Relaxed structures: HgAl2SeTe3

In HgAl2SeTe3, one Se atom in 5 was replaced by S or Sb. All runs used one cell of 35 atoms, in which the atoms and the lattice relaxed.

HgAl2SeTe3 (P1), relaxed in B3LYP (VASP):
35
Lattice="9.3114 -3.087 -5.8655 -3.0543 -9.3693 -5.9006 2.8156 9.4726 -5.916" pbc="T T T"
Al 9.159 0.063 -14.782
Te 4.443 -4.463 -13.369
Te 7.685 -1.635 -13.365
Te 10.564 1.819 -13.358
Hg 6.085 -6.223 -11.814
Hg 5.96 0.057 -11.827
Al 2.874 -3.112 -11.696
Al 9.119 -3.111 -11.672
Al 8.994 3.17 -11.685
Se 1.472 -4.461 -10.259
Se 1.347 1.82 -10.272
Se 7.718 -4.46 -10.235
Se 7.593 1.821 -10.248
Te 4.516 -7.904 -10.083
Te 4.391 -1.624 -10.096
Te 10.511 4.658 -10.085
Al -0.027 -3.131 -8.903
Al 6.218 -3.13 -8.879
Al 6.093 3.151 -8.892
Te 1.503 -7.655 -7.466
Te -1.501 -4.828 -7.486
Te 4.745 -4.827 -7.462
Te 1.377 -1.375 -7.479
Te 7.623 -1.374 -7.455
Te 4.619 1.453 -7.475
Te 4.494 7.733 -7.488
Hg 3.019 -3.135 -5.924
Hg 9.265 -3.134 -5.9
Hg 2.894 3.145 -5.937
Al -0.067 -6.304 -5.793
Al 6.053 -0.023 -5.782
Se 4.652 -1.372 -4.345
Te 1.45 -4.816 -4.193
Te 1.325 1.464 -4.206
Al 3.152 -0.042 -2.989

S substituting for Se in HgAl2SeTe3 (P1), 1 in 5, relaxed in HSE06 (our DFT code):
35
Lattice="9.126 -3.0419 -5.7611 -2.9639 -9.1647 -5.7842 2.7431 9.2619 -5.7991" pbc="T T T"
Al 9.012 0.017 -14.554
Te 7.512 -1.634 -13.152
Te 4.407 -4.36 -13.139
Te 10.395 1.764 -13.142
Hg 5.986 -6.075 -11.568
Hg 5.888 0.067 -11.608
Al 2.836 -3.064 -11.474
Al 8.948 -3.07 -11.475
Al 8.815 3.065 -11.485
S 1.257 1.832 -10.118
Se 1.496 -4.437 -10.026
Se 7.605 -4.437 -10.022
Se 7.472 1.702 -10.03
Te 4.432 -7.717 -9.874
Te 4.324 -1.571 -9.905
Te 10.291 4.552 -9.886
Al -0.005 -3.086 -8.717
Al 6.11 -3.086 -8.709
Al 5.964 3.052 -8.725
Te 1.408 -1.329 -7.362
Te 1.493 -7.474 -7.3
Te 4.614 -4.75 -7.332
Te -1.509 -4.739 -7.336
Te 7.514 -1.335 -7.326
Te 4.467 1.388 -7.35
Te 4.337 7.548 -7.335
Hg 2.975 -3.057 -5.793
Hg 9.096 -3.057 -5.769
Hg 2.857 3.102 -5.805
Al 5.921 -0.039 -5.68
Al -0.113 -6.2 -5.639
Se 4.577 -1.41 -4.232
Te 1.414 -4.702 -4.1
Te 1.288 1.463 -4.12
Al 3.081 -0.051 -2.926

S substituting for Se in HgAl2SeTe3 (P1), 1 in 5, relaxed in PBEsol (our DFT code):
35
Lattice="9.0088 -3.0051 -5.7398 -2.909 -9.0314 -5.7482 2.7149 9.108 -5.7441" pbc="T T T"
Hg 8.818 -2.906 -17.21
Al 8.904 -0.016 -14.453
Te 4.415 -4.271 -13.088
Te 7.36 -1.669 -13.101
Te 10.314 1.754 -13.095
Hg 5.942 -5.98 -11.487
Hg 5.848 0.065 -11.512
Al 8.839 -3.051 -11.418
Al 2.813 -3.042 -11.404
Al 8.708 2.992 -11.417
S 1.3 1.729 -9.991
Se 1.542 -4.446 -9.915
Se 7.565 -4.449 -9.923
Se 7.435 1.601 -9.917
Te 4.353 -7.57 -9.802
Te 4.256 -1.521 -9.819
Te 10.138 4.509 -9.806
Al 0.015 -3.062 -8.653
Al 6.044 -3.065 -8.655
Al 5.898 2.983 -8.663
Te 1.53 -7.329 -7.292
Te -1.539 -4.713 -7.32
Te 4.495 -4.726 -7.329
Te 1.445 -1.276 -7.349
Te 7.464 -1.288 -7.321
Te 4.348 1.32 -7.34
Te 4.219 7.387 -7.305
Hg 2.963 -2.996 -5.749
Al 5.838 -0.056 -5.662
Hg 2.845 3.062 -5.75
Al -0.103 -6.119 -5.614
Se 4.563 -1.454 -4.167
Te 1.373 -4.587 -4.06
Te 1.246 1.478 -4.069
Al 3.041 -0.064 -2.908

S substituting for Se in HgAl2SeTe3 (P1), 1 in 5, relaxed in r2SCAN (our DFT code):
35
Lattice="9.1449 -3.0457 -5.7751 -2.9659 -9.1794 -5.7901 2.758 9.2658 -5.7944" pbc="T T T"
Al 9.047 0.005 -14.565
Te 4.424 -4.363 -13.153
Te 7.536 -1.648 -13.169
Te 10.423 1.77 -13.158
Hg 6.002 -6.092 -11.59
Hg 5.909 0.055 -11.628
Al 2.849 -3.08 -11.475
Al 8.971 -3.083 -11.483
Al 8.839 3.057 -11.488
S 1.281 1.821 -10.105
Se 1.515 -4.453 -10.023
Se 7.633 -4.45 -10.027
Se 7.501 1.695 -10.028
Te 4.443 -7.73 -9.886
Te 4.34 -1.577 -9.912
Te 10.316 4.552 -9.893
Al 0.009 -3.099 -8.721
Al 6.134 -3.096 -8.72
Al 5.99 3.048 -8.731
Te 1.415 -1.322 -7.373
Te 4.48 1.383 -7.361
Te 1.498 -7.475 -7.312
Te -1.505 -4.754 -7.343
Te 4.626 -4.761 -7.347
Te 7.53 -1.329 -7.339
Te 4.354 7.547 -7.338
Hg 2.981 -3.064 -5.811
Hg 9.111 -3.065 -5.79
Hg 2.866 3.099 -5.815
Al 5.931 -0.045 -5.683
Al -0.112 -6.215 -5.637
Se 4.593 -1.415 -4.23
Te 1.417 -4.704 -4.106
Te 1.293 1.464 -4.119
Al 3.094 -0.054 -2.93

S substituting for Se in HgAl2SeTe3 (P1), 1 in 5, relaxed in B3LYP (VASP):
35
Lattice="9.2968 -3.0865 -5.833 -3.0557 -9.3629 -5.8803 2.8005 9.476 -5.9031" pbc="T T T"
Al 9.18 0.063 -14.786
Te 4.426 -4.45 -13.328
Te 7.702 -1.624 -13.345
Te 10.553 1.823 -13.324
Hg 6.046 -6.222 -11.77
Hg 5.955 0.053 -11.82
Al 2.867 -3.108 -11.642
Al 9.108 -3.1 -11.629
Al 8.978 3.163 -11.646
S 1.24 1.948 -10.317
Se 1.465 -4.464 -10.219
Se 7.704 -4.45 -10.2
Se 7.576 1.817 -10.214
Te 4.392 -1.614 -10.061
Te 4.234 4.648 -10.06
Te 4.499 -7.896 -10.02
Te 10.489 4.646 -10.027
Al -0.026 -3.133 -8.86
Al 6.077 3.15 -8.862
Al 6.214 -3.119 -8.842
Te 1.385 -1.366 -7.462
Te 4.489 7.74 -7.45
Te 1.461 -7.642 -7.389
Te -1.503 -4.822 -7.444
Te 4.747 -4.822 -7.425
Te 7.619 -1.359 -7.413
Te 4.609 1.449 -7.449
Hg 2.99 -3.152 -5.903
Hg 9.212 -3.17 -5.891
Hg 2.878 3.146 -5.926
Al -0.138 -6.323 -5.705
Al 6.039 -0.016 -5.742
Se 4.635 -1.37 -4.318
Te 1.317 1.473 -4.186
Al 3.148 -0.028 -2.967

Sb substituting for Se in HgAl2SeTe3 (P1), 1 in 5, spin-polarized, relaxed in HSE06 (our DFT code):
35
Lattice="9.1941 -3.0283 -5.8902 -2.998 -9.2588 -5.8615 2.8618 9.2852 -5.8075" pbc="T T T"
Al 9.041 0.026 -14.484
Te 4.499 -4.453 -13.253
Te 7.515 -1.661 -13.198
Te 10.488 1.802 -13.219
Hg 6.153 -6.165 -11.738
Hg -0.082 -0.074 -11.652
Al 2.889 -3.134 -11.635
Al 9.021 -3.102 -11.604
Hg 5.935 0.052 -11.623
Al 8.905 3.088 -11.568
Se 1.517 -4.46 -10.157
Se 7.672 -4.472 -10.15
Te 4.505 -7.797 -10.105
Sb 1.449 1.618 -10.127
Se 7.557 1.711 -10.117
Te 4.324 -1.618 -10.018
Te 10.378 4.61 -10.035
Al 0.003 -3.111 -8.843
Al 6.146 -3.128 -8.842
Al 6.085 3.092 -8.803
Te 1.63 -7.574 -7.567
Te 4.616 -4.781 -7.473
Te 7.56 -1.408 -7.457
Te 4.462 7.514 -7.487
Te -1.439 -4.808 -7.446
Te 1.385 -1.34 -7.435
Te 4.546 1.44 -7.437
Al 0.156 -6.213 -5.878
Hg 3.089 -3.014 -5.906
Al 6.013 -0.057 -5.808
Hg 2.932 3.104 -5.818
Se 4.651 -1.393 -4.336
Te 1.487 -4.663 -4.244
Te 1.335 1.442 -4.167
Al 3.131 -0.075 -2.99

Sb substituting for Se in HgAl2SeTe3 (P1), 1 in 5, spin-polarized, relaxed in PBEsol (our DFT code) (doubtful):
35
Lattice="9.0526 -2.9809 -5.8638 -2.9364 -9.1061 -5.8152 2.8336 9.109 -5.7408" pbc="T T T"
Al 9 -0.066 -14.417
Te 4.482 -4.341 -13.192
Te 7.357 -1.687 -13.16
Te 10.379 1.803 -13.172
Hg 6.086 -6.046 -11.657
Hg 5.885 0.062 -11.555
Al 2.852 -3.09 -11.544
Al 8.877 -3.06 -11.534
Hg 0.009 -0.003 -11.486
Al 8.777 3.01 -11.486
Te 4.452 -7.653 -10.023
Se 1.565 -4.461 -10.024
Se 7.608 -4.464 -10.037
Se 7.484 1.612 -9.997
Te 4.236 -1.521 -9.923
Te 10.198 4.571 -9.946
Sb 1.677 1.372 -9.836
Al 0.009 -3.09 -8.765
Al 6.065 -3.078 -8.781
Al 5.977 3.028 -8.739
Te 1.658 -7.389 -7.577
Te 4.482 -4.733 -7.471
Te -1.475 -4.789 -7.406
Te 1.417 -1.306 -7.389
Te 7.503 -1.334 -7.435
Te 4.392 1.36 -7.424
Te 4.316 7.357 -7.437
Al 0.127 -6.174 -5.819
Hg 3.069 -2.977 -5.83
Al 5.922 -0.073 -5.763
Hg 2.909 3.08 -5.758
Se 4.62 -1.433 -4.258
Te 1.389 -4.535 -4.204
Te 1.281 1.471 -4.115
Al 3.072 -0.077 -2.966

Sb substituting for Se in HgAl2SeTe3 (P1), 1 in 5, spin-polarized, relaxed in r2SCAN (our DFT code):
35
Lattice="9.2075 -3.0318 -5.9025 -3.0021 -9.2731 -5.8714 2.8749 9.2859 -5.8006" pbc="T T T"
Al 9.068 0.012 -14.492
Te 4.506 -4.454 -13.272
Te 7.526 -1.673 -13.213
Te 10.511 1.806 -13.235
Hg 6.168 -6.176 -11.771
Al 2.89 -3.148 -11.641
Al 9.031 -3.115 -11.613
Hg -0.047 -0.053 -11.634
Hg 5.947 0.044 -11.627
Al 8.926 3.082 -11.57
Se 1.529 -4.476 -10.157
Se 7.692 -4.488 -10.156
Te 4.517 -7.813 -10.127
Sb 1.492 1.599 -10.092
Se 7.584 1.705 -10.113
Te 4.329 -1.628 -10.023
Te 10.399 4.616 -10.046
Al 0.007 -3.126 -8.854
Al 6.162 -3.141 -8.855
Al 6.103 3.088 -8.809
Te 1.632 -7.58 -7.59
Te -1.446 -4.83 -7.462
Te 4.62 -4.799 -7.494
Te 7.571 -1.407 -7.472
Te 4.465 7.516 -7.484
Te 1.385 -1.345 -7.44
Te 4.556 1.43 -7.445
Al 0.155 -6.231 -5.887
Hg 3.098 -3.028 -5.921
Al 6.022 -0.07 -5.811
Hg 2.939 3.098 -5.825
Te 1.481 -4.669 -4.254
Se 4.663 -1.403 -4.336
Te 1.335 1.439 -4.168
Al 3.138 -0.084 -2.995

Sb substituting for Se in HgAl2SeTe3 (P1), 1 in 5, spin-polarized, relaxed in B3LYP (VASP):
35
Lattice="9.3678 -3.0828 -5.9712 -3.074 -9.4556 -5.9568 2.9092 9.5053 -5.925" pbc="T T T"
Al 9.189 0.067 -14.732
Te 4.527 -4.542 -13.461
Te 7.7 -1.658 -13.403
Te 10.639 1.844 -13.42
Hg 6.214 -6.307 -11.952
Al 2.923 -3.174 -11.825
Al 9.181 -3.146 -11.775
Hg -0.103 -0.033 -11.845
Hg 6.004 0.038 -11.846
Al 9.072 3.19 -11.753
Se 1.504 -4.488 -10.358
Te 4.574 -7.985 -10.263
Se 7.78 -4.499 -10.336
Sb 1.437 1.726 -10.337
Se 7.669 1.829 -10.319
Te 4.408 -1.675 -10.188
Te 10.594 4.701 -10.214
Al -0.009 -3.156 -9.004
Al 6.265 -3.17 -8.979
Al 6.198 3.185 -8.96
Te 1.61 -7.747 -7.663
Te -1.436 -4.881 -7.571
Te 4.757 -4.859 -7.573
Te 7.665 -1.433 -7.551
Te 4.594 7.72 -7.604
Te 1.365 -1.383 -7.536
Te 4.682 1.501 -7.548
Al 0.137 -6.326 -5.974
Hg 3.111 -3.111 -6.017
Al 6.12 -0.045 -5.89
Hg 2.955 3.152 -5.943
Se 4.707 -1.367 -4.434
Te 1.513 -4.801 -4.306
Te 1.365 1.444 -4.242
Al 3.194 -0.068 -3.042
